Relaxed structures: Nb2AlC

In Nb2AlC, one Al atom in 8 was replaced by Li, Mn or Au. All runs used one cell of 32 atoms, in which the atoms and the lattice relaxed.

Nb2AlC (P63/mmc), relaxed in r2SCAN+rVV10:
{"group": "P6_3/mmc", "cell": {"a": 3.098, "c": 13.934}, "sites": [["Al", "2d", "1/3", "2/3", 0.75], ["C", "2a", 0, 0, 0], ["Nb", "4f", "1/3", "2/3", 0.0895]]}

Li substituting for Al in Nb2AlC (P63/mmc), 1 in 8, relaxed in r2SCAN:
{"group": "P-6m2", "cell": {"a": 6.215, "c": 13.993}, "sites": [["Al", "1f", "2/3", "1/3", 0.5], ["Al", "3j", 0.0057, 0.5029, 0], ["Al", "3k", 0.1658, 0.3316, 0.5], ["C", "2h", "1/3", "2/3", 0.249], ["C", "6n", 0.3343, 0.1672, 0.2504], ["Li", "1a", 0, 0, 0], ["Nb", "2g", 0, 0, 0.3397], ["Nb", "2i", "2/3", "1/3", 0.1607], ["Nb", "6n", 0.1664, 0.3328, 0.1627], ["Nb", "6n", 0.5003, 0.0005, 0.3397]]}

Li substituting for Al in Nb2AlC (P63/mmc), 1 in 8, relaxed in PBEsol:
{"group": "P-6m2", "cell": {"a": 6.188, "c": 13.893}, "sites": [["Al", "1f", "2/3", "1/3", 0.5], ["Al", "3j", 0.004, 0.502, 0], ["Al", "3k", 0.1657, 0.3314, 0.5], ["C", "2h", "1/3", "2/3", 0.2491], ["C", "6n", 0.3343, 0.1671, 0.2505], ["Li", "1a", 0, 0, 0], ["Nb", "2g", 0, 0, 0.339], ["Nb", "2i", "2/3", "1/3", 0.1616], ["Nb", "6n", 0.1665, 0.333, 0.1633], ["Nb", "6n", 0.5002, 0.0005, 0.3393]]}

Li substituting for Al in Nb2AlC (P63/mmc), 1 in 8, relaxed in r2SCAN+rVV10:
{"group": "P-6m2", "cell": {"a": 6.203, "c": 13.969}, "sites": [["Al", "1f", "2/3", "1/3", 0.5], ["Al", "3j", 0.0052, 0.5026, 0], ["Al", "3k", 0.1659, 0.3318, 0.5], ["C", "2h", "1/3", "2/3", 0.2489], ["C", "6n", 0.3343, 0.1671, 0.2504], ["Li", "1a", 0, 0, 0], ["Nb", "2g", 0, 0, 0.3397], ["Nb", "2i", "2/3", "1/3", 0.1606], ["Nb", "6n", 0.1663, 0.3327, 0.1624], ["Nb", "6n", 0.5002, 0.0004, 0.3399]]}

Li substituting for Al in Nb2AlC (P63/mmc), 1 in 8, relaxed in HSE06:
{"group": "P-6m2", "cell": {"a": 6.189, "c": 13.93}, "sites": [["Al", "1f", "2/3", "1/3", 0.5], ["Al", "3j", 0.0042, 0.5021, 0], ["Al", "3k", 0.1656, 0.3312, 0.5], ["C", "2h", "1/3", "2/3", 0.249], ["C", "6n", 0.3342, 0.1671, 0.2504], ["Li", "1a", 0, 0, 0], ["Nb", "2g", 0, 0, 0.339], ["Nb", "2i", "2/3", "1/3", 0.1616], ["Nb", "6n", 0.1663, 0.3327, 0.1634], ["Nb", "6n", 0.5003, 0.0006, 0.3392]]}

Mn substituting for Al in Nb2AlC (P63/mmc), 1 in 8, spin-polarized, relaxed in r2SCAN:
{"group": "P-6m2", "cell": {"a": 6.208, "c": 14.019}, "sites": [["Al", "1f", "2/3", "1/3", 0.5], ["Al", "3j", 0.0026, 0.5013, 0], ["Al", "3k", 0.166, 0.3321, 0.5], ["C", "2h", "1/3", "2/3", 0.2506], ["C", "6n", 0.3342, 0.1671, 0.2506], ["Mn", "1a", 0, 0, 0], ["Nb", "2g", 0, 0, 0.3394], ["Nb", "2i", "2/3", "1/3", 0.1615], ["Nb", "6n", 0.1669, 0.3339, 0.1626], ["Nb", "6n", 0.5002, 0.0004, 0.3401]]}

Mn substituting for Al in Nb2AlC (P63/mmc), 1 in 8, spin-polarized, relaxed in PBEsol:
{"group": "P-6m2", "cell": {"a": 6.184, "c": 13.854}, "sites": [["Al", "1f", "2/3", "1/3", 0.5], ["Al", "3j", 0.0001, 0.5001, 0], ["Al", "3k", 0.166, 0.3319, 0.5], ["C", "2h", "1/3", "2/3", 0.2496], ["C", "6n", 0.3343, 0.1672, 0.2498], ["Mn", "1a", 0, 0, 0], ["Nb", "2g", 0, 0, 0.3382], ["Nb", "2i", "2/3", "1/3", 0.1618], ["Nb", "6n", 0.1664, 0.3328, 0.1617], ["Nb", "6n", 0.5, 0.0001, 0.339]]}

Mn substituting for Al in Nb2AlC (P63/mmc), 1 in 8, spin-polarized, relaxed in r2SCAN+rVV10:
{"group": "P-6m2", "cell": {"a": 6.195, "c": 13.996}, "sites": [["Al", "1f", "2/3", "1/3", 0.5], ["Al", "3j", 0.0025, 0.5013, 0], ["Al", "3k", 0.1661, 0.3322, 0.5], ["C", "2h", "1/3", "2/3", 0.2506], ["C", "6n", 0.3342, 0.1671, 0.2505], ["Mn", "1a", 0, 0, 0], ["Nb", "2g", 0, 0, 0.3395], ["Nb", "2i", "2/3", "1/3", 0.1613], ["Nb", "6n", 0.1669, 0.3338, 0.1624], ["Nb", "6n", 0.5002, 0.0004, 0.3402]]}

Mn substituting for Al in Nb2AlC (P63/mmc), 1 in 8, spin-polarized, relaxed in HSE06:
{"group": "P-6m2", "cell": {"a": 6.184, "c": 13.973}, "sites": [["Al", "1f", "2/3", "1/3", 0.5], ["Al", "3j", 0.0029, 0.5015, 0], ["Al", "3k", 0.166, 0.3321, 0.5], ["C", "2h", "1/3", "2/3", 0.2513], ["C", "6n", 0.3341, 0.1671, 0.251], ["Mn", "1a", 0, 0, 0], ["Nb", "2g", 0, 0, 0.3392], ["Nb", "2i", "2/3", "1/3", 0.1623], ["Nb", "6n", 0.1673, 0.3345, 0.164], ["Nb", "6n", 0.5003, 0.0006, 0.3399]]}

Au substituting for Al in Nb2AlC (P63/mmc), 1 in 8, relaxed in r2SCAN:
{"group": "P-6m2", "cell": {"a": 6.223, "c": 13.995}, "sites": [["Al", "1f", "2/3", "1/3", 0.5], ["Al", "3j", 0.5011, 0.0023, 0], ["Al", "3k", 0.1658, 0.3316, 0.5], ["Au", "1a", 0, 0, 0], ["C", "2h", "1/3", "2/3", 0.25], ["C", "6n", 0.3337, 0.1668, 0.2507], ["Nb", "2g", 0, 0, 0.3392], ["Nb", "2i", "2/3", "1/3", 0.1631], ["Nb", "6n", 0, 0.5, 0.3399], ["Nb", "6n", 0.1668, 0.3337, 0.1634]]}

Au substituting for Al in Nb2AlC (P63/mmc), 1 in 8, relaxed in PBEsol:
{"group": "P-6m2", "cell": {"a": 6.199, "c": 13.877}, "sites": [["Al", "1f", "2/3", "1/3", 0.5], ["Al", "3j", 0.5014, 0.0028, 0], ["Al", "3k", 0.1658, 0.3317, 0.5], ["Au", "1a", 0, 0, 0], ["C", "2h", "1/3", "2/3", 0.2503], ["C", "6n", 0.3337, 0.1669, 0.2507], ["Nb", "2g", 0, 0, 0.3387], ["Nb", "2i", "2/3", "1/3", 0.1635], ["Nb", "6n", 0.1668, 0.3336, 0.1638], ["Nb", "6n", 0.5, 0, 0.3394]]}

Au substituting for Al in Nb2AlC (P63/mmc), 1 in 8, relaxed in r2SCAN+rVV10:
{"group": "P-6m2", "cell": {"a": 6.21, "c": 13.974}, "sites": [["Al", "1f", "2/3", "1/3", 0.5], ["Al", "3j", 0.5011, 0.0021, 0], ["Al", "3k", 0.1659, 0.3318, 0.5], ["Au", "1a", 0, 0, 0], ["C", "2h", "1/3", "2/3", 0.25], ["C", "6n", 0.3337, 0.1668, 0.2506], ["Nb", "2g", 0, 0, 0.3393], ["Nb", "2i", "2/3", "1/3", 0.1629], ["Nb", "6n", 0, 0.5, 0.34], ["Nb", "6n", 0.1668, 0.3336, 0.1631]]}

Au substituting for Al in Nb2AlC (P63/mmc), 1 in 8, relaxed in HSE06:
{"group": "P-6m2", "cell": {"a": 6.2, "c": 13.929}, "sites": [["Al", "1f", "2/3", "1/3", 0.5], ["Al", "3j", 0.5013, 0.0026, 0], ["Al", "3k", 0.1656, 0.3312, 0.5], ["Au", "1a", 0, 0, 0], ["C", "2h", "1/3", "2/3", 0.2503], ["C", "6n", 0.3336, 0.1668, 0.2508], ["Nb", "2g", 0, 0, 0.3386], ["Nb", "2i", "2/3", "1/3", 0.1639], ["Nb", "6n", 0.1669, 0.3339, 0.1642], ["Nb", "6n", 0.5001, 0.0002, 0.3395]]}
